BaZnSi (P-6m2)

BaZnSi was built from BaCuSi (P-6m2) by replacing Cu by Zn.

How was it computed?
We optimised the atoms and lattice with plane-wave r2SCAN, keeping the symmetry. For comparison we relaxed it with the hybrid HSE06.

Computing times, on virtual CPUs of a shared AMD EPYC server
Method | k-points | One run
r2SCAN | 11×11×8 | 41 s on 1 CPU
r2SCAN+D3(BJ) | 11×11×8 | 31 s on 1 CPU
HSE06 | 9×9×7 | 53 s on 4 CPUs
HSE12 | 9×9×7 | 58 s on 4 CPUs
One run is the wall time to compute the 3-atom cell from scratch, at fixed geometry with those k-points, plus any analysis of its bands, orbitals and charges, which differs between methods.

HSE06 tends to make a metal's bands too wide and its moments too large, so a GGA is often nearer to measurement.

Where are the atoms?
The crystal is hexagonal (P-6m2). Its primitive cell in JSON:
{"lattice_angstrom": [[4.3371, 0.0, 0.0], [-2.1685, 3.756, 0.0], [0.0, 0.0, 4.924]], "species": ["Si", "Zn", "Ba"], "fractional": [[0.6667, 0.3333, 0.5], [0.3333, 0.6667, 0.5], [0.0, 0.0, 0.0]]}

What is known of its stability?
At 0 K, r2SCAN finds no imaginary vibration in a supercell of 96 atoms.

What does the calculation predict?
Method | Formation energy (eV/atom) | Volume per atom (Å³)
r2SCAN | −0.464 | 26.74
HSE06 | −0.413 | 27.00

It has no band gap in r2SCAN. It has none in HSE06 either.